Ni2Cu2Al (I4/mmm)

Ni2Cu2Al was built from Co2Cu2Al (Immm; itself made from Cu by substitution) by replacing Co by Ni.

Method
We optimised the atoms and lattice with plane-wave PBE in VASP, keeping the symmetry. For comparison we relaxed it with the machine-learned potential SevenNet-l3i5.

Computing times, on virtual CPUs of a shared server
Method | k-points | One run
PBE (VASP) | 13×13×13 | 2 min on 1 CPU
SevenNet-l3i5 | n/a | under 1 s on 1 CPU
One run is the wall time to compute the 5-atom cell from scratch, at fixed geometry with those k-points, plus any analysis of its bands, orbitals and charges, which differs between methods.

The density of states is a broadened average over interpolated bands, and can be 20% or more from the value at the Fermi level itself. The properties listed below are for a state with no moment on Ni.

Structure
The crystal is tetragonal (I4/mmm). Its primitive cell in POSCAR format:
Ni2Cu2Al
1.0
-2.8407 0 0
0 2.8407 0
1.4204 -1.4204 -7.2986
Al Ni Cu
1 2 2
Direct
0 0 0
0.5973 0.5973 0.1946
0.4027 0.4027 0.8054
0.7999 0.7999 0.5998
0.2001 0.2001 0.4002

Stability
At 0 K, SevenNet-l3i5 finds a vibration that is very soft or unstable.

Properties
Property | Method and value
Formation energy (eV/atom) | PBE gives −0.269, SevenNet-l3i5 gives −0.262
Volume per atom (Å³) | PBE gives 11.78, SevenNet-l3i5 gives 11.65
Bulk modulus (GPa) | SevenNet-l3i5 gives 153
Density of states at E_F (states/eV per atom) | PBE gives 0.46

It has no band gap in PBE.